Relaxed structures: Ta4VCN4

A uniaxial stress strained Ta4VCN4 along [001]. Positive strain is tensile. Indices refer to the conventional cell of the ordered crystal (Cm). The atoms and the rest of the lattice relaxed, so that the only stress is the imposed one.

Ta4VCN4 (Cm), relaxed in PBE (Quantum ESPRESSO):
{"group": "Cm", "cell": {"a": 12.448, "b": 2.943, "c": 5.832, "beta": 95.27}, "sites": [["C", "2a", 0.2353, 0.5, 0.9357], ["N", "2a", 0.03, 0.5, 0.135], ["N", "2a", 0.1325, 0, 0.5306], ["N", "2a", 0.3358, 0, 0.3301], ["N", "2a", 0.4332, 0.5, 0.7342], ["Ta", "2a", 0.0984, 0, 0.9021], ["Ta", "2a", 0.2025, 0.5, 0.2969], ["Ta", "2a", 0.3007, 0, 0.7067], ["Ta", "2a", 0.4984, 0, 0.4927], ["V", "2a", 0.3997, 0.5, 0.1027]]}

Ta4VCN4 (Cm), -3% uniaxial strain along [001], relaxed in r2SCAN (VASP):
{"group": "Cm", "cell": {"a": 12.487, "b": 2.963, "c": 5.642, "beta": 95.14}, "sites": [["C", "2a", 0.2346, 0.5, 0.9329], ["N", "2a", 0.0303, 0.5, 0.1331], ["N", "2a", 0.132, 0, 0.5295], ["N", "2a", 0.336, 0, 0.3297], ["N", "2a", 0.4332, 0.5, 0.7354], ["Ta", "2a", 0.0986, 0, 0.9025], ["Ta", "2a", 0.2029, 0.5, 0.299], ["Ta", "2a", 0.3013, 0, 0.7084], ["Ta", "2a", 0.4983, 0, 0.4934], ["V", "2a", 0.3995, 0.5, 0.1027]]}

Ta4VCN4 (Cm), -3% uniaxial strain along [001], relaxed in PBE (Quantum ESPRESSO):
{"group": "Cm", "cell": {"a": 12.522, "b": 2.971, "c": 5.657, "beta": 95.15}, "sites": [["C", "2a", 0.2347, 0.5, 0.9333], ["N", "2a", 0.0302, 0.5, 0.1329], ["N", "2a", 0.132, 0, 0.5296], ["N", "2a", 0.3359, 0, 0.3291], ["N", "2a", 0.4331, 0.5, 0.7357], ["Ta", "2a", 0.0986, 0, 0.9026], ["Ta", "2a", 0.2029, 0.5, 0.2993], ["Ta", "2a", 0.3014, 0, 0.7082], ["Ta", "2a", 0.4983, 0, 0.4937], ["V", "2a", 0.3995, 0.5, 0.1023]]}

Ta4VCN4 (Cm), -1.5% uniaxial strain along [001], relaxed in r2SCAN (VASP):
{"group": "Cm", "cell": {"a": 12.45, "b": 2.948, "c": 5.73, "beta": 95.19}, "sites": [["C", "2a", 0.2651, 0, 0.0657], ["N", "2a", 0.0668, 0, 0.2652], ["N", "2a", 0.1641, 0.5, 0.6697], ["N", "2a", 0.3678, 0.5, 0.4699], ["N", "2a", 0.4698, 0, 0.8657], ["Ta", "2a", 0.0017, 0.5, 0.5072], ["Ta", "2a", 0.199, 0.5, 0.2925], ["Ta", "2a", 0.2972, 0, 0.7022], ["Ta", "2a", 0.4015, 0.5, 0.0979], ["V", "2a", 0.1004, 0, 0.8973]]}

Ta4VCN4 (Cm), -1.5% uniaxial strain along [001], relaxed in PBE (Quantum ESPRESSO):
{"group": "Cm", "cell": {"a": 12.485, "b": 2.956, "c": 5.744, "beta": 95.2}, "sites": [["C", "2a", 0.235, 0.5, 0.9346], ["N", "2a", 0.0301, 0.5, 0.134], ["N", "2a", 0.1322, 0, 0.5303], ["N", "2a", 0.3359, 0, 0.3297], ["N", "2a", 0.4331, 0.5, 0.7351], ["Ta", "2a", 0.0985, 0, 0.9022], ["Ta", "2a", 0.2027, 0.5, 0.298], ["Ta", "2a", 0.301, 0, 0.7073], ["Ta", "2a", 0.4984, 0, 0.4931], ["V", "2a", 0.3996, 0.5, 0.1023]]}

Ta4VCN4 (Cm), +1.5% uniaxial strain along [001], relaxed in r2SCAN (VASP):
{"group": "Cm", "cell": {"a": 12.375, "b": 2.924, "c": 5.904, "beta": 95.36}, "sites": [["C", "2a", 0.2355, 0.5, 0.9362], ["N", "2a", 0.03, 0.5, 0.1362], ["N", "2a", 0.1327, 0, 0.5304], ["N", "2a", 0.3359, 0, 0.3309], ["N", "2a", 0.4334, 0.5, 0.7324], ["Ta", "2a", 0.0982, 0, 0.9021], ["Ta", "2a", 0.2025, 0.5, 0.2958], ["Ta", "2a", 0.3003, 0, 0.7066], ["Ta", "2a", 0.4984, 0, 0.492], ["V", "2a", 0.3998, 0.5, 0.1039]]}

Ta4VCN4 (Cm), +1.5% uniaxial strain along [001], relaxed in PBE (Quantum ESPRESSO):
{"group": "Cm", "cell": {"a": 12.409, "b": 2.932, "c": 5.919, "beta": 95.36}, "sites": [["C", "2a", 0.2356, 0.5, 0.9367], ["N", "2a", 0.0299, 0.5, 0.1359], ["N", "2a", 0.1328, 0, 0.5306], ["N", "2a", 0.3359, 0, 0.3303], ["N", "2a", 0.4333, 0.5, 0.7327], ["Ta", "2a", 0.0982, 0, 0.9022], ["Ta", "2a", 0.2024, 0.5, 0.296], ["Ta", "2a", 0.3004, 0, 0.7064], ["Ta", "2a", 0.4985, 0, 0.4924], ["V", "2a", 0.3998, 0.5, 0.1035]]}

Ta4VCN4 (Cm), +3% uniaxial strain along [001], relaxed in r2SCAN (VASP):
{"group": "Cm", "cell": {"a": 12.334, "b": 2.915, "c": 5.991, "beta": 95.48}, "sites": [["C", "2a", 0.2357, 0.5, 0.937], ["N", "2a", 0.0299, 0.5, 0.137], ["N", "2a", 0.1331, 0, 0.53], ["N", "2a", 0.336, 0, 0.3309], ["N", "2a", 0.4335, 0.5, 0.7304], ["Ta", "2a", 0.098, 0, 0.9025], ["Ta", "2a", 0.2023, 0.5, 0.295], ["Ta", "2a", 0.2999, 0, 0.7065], ["Ta", "2a", 0.4985, 0, 0.4919], ["V", "2a", 0.3999, 0.5, 0.1053]]}

Ta4VCN4 (Cm), +3% uniaxial strain along [001], relaxed in PBE (Quantum ESPRESSO):
{"group": "Cm", "cell": {"a": 12.369, "b": 2.923, "c": 6.006, "beta": 95.48}, "sites": [["C", "2a", 0.2642, 0, 0.0625], ["N", "2a", 0.0665, 0, 0.2693], ["N", "2a", 0.1641, 0.5, 0.6698], ["N", "2a", 0.3669, 0.5, 0.4698], ["N", "2a", 0.4702, 0, 0.8633], ["Ta", "2a", 0.0015, 0.5, 0.5077], ["Ta", "2a", 0.2, 0.5, 0.2936], ["Ta", "2a", 0.2978, 0, 0.7047], ["Ta", "2a", 0.402, 0.5, 0.0974], ["V", "2a", 0.1002, 0, 0.8952]]}

Ta4VCN4 (Cm), +3% uniaxial strain along [001], other dimensions held, relaxed in r2SCAN (VASP):
{"group": "Cm", "cell": {"a": 12.416, "b": 2.935, "c": 5.991, "beta": 95.42}, "sites": [["C", "2a", 0.2646, 0, 0.0636], ["N", "2a", 0.0665, 0, 0.2695], ["N", "2a", 0.1641, 0.5, 0.6685], ["N", "2a", 0.3671, 0.5, 0.4701], ["N", "2a", 0.4699, 0, 0.863], ["Ta", "2a", 0.0015, 0.5, 0.5082], ["Ta", "2a", 0.2, 0.5, 0.2933], ["Ta", "2a", 0.2976, 0, 0.7048], ["Ta", "2a", 0.4019, 0.5, 0.0976], ["V", "2a", 0.1001, 0, 0.8948]]}

Ta4VCN4 (Cm), +3% uniaxial strain along [001], other dimensions held, relaxed in PBE (Quantum ESPRESSO):
{"group": "Cm", "cell": {"a": 12.451, "b": 2.943, "c": 6.006, "beta": 95.43}, "sites": [["C", "2a", 0.2355, 0.5, 0.9369], ["N", "2a", 0.0301, 0.5, 0.1367], ["N", "2a", 0.133, 0, 0.5301], ["N", "2a", 0.3358, 0, 0.3308], ["N", "2a", 0.4334, 0.5, 0.7309], ["Ta", "2a", 0.0981, 0, 0.9025], ["Ta", "2a", 0.2023, 0.5, 0.2954], ["Ta", "2a", 0.3001, 0, 0.7065], ["Ta", "2a", 0.4985, 0, 0.4922], ["V", "2a", 0.3998, 0.5, 0.1046]]}
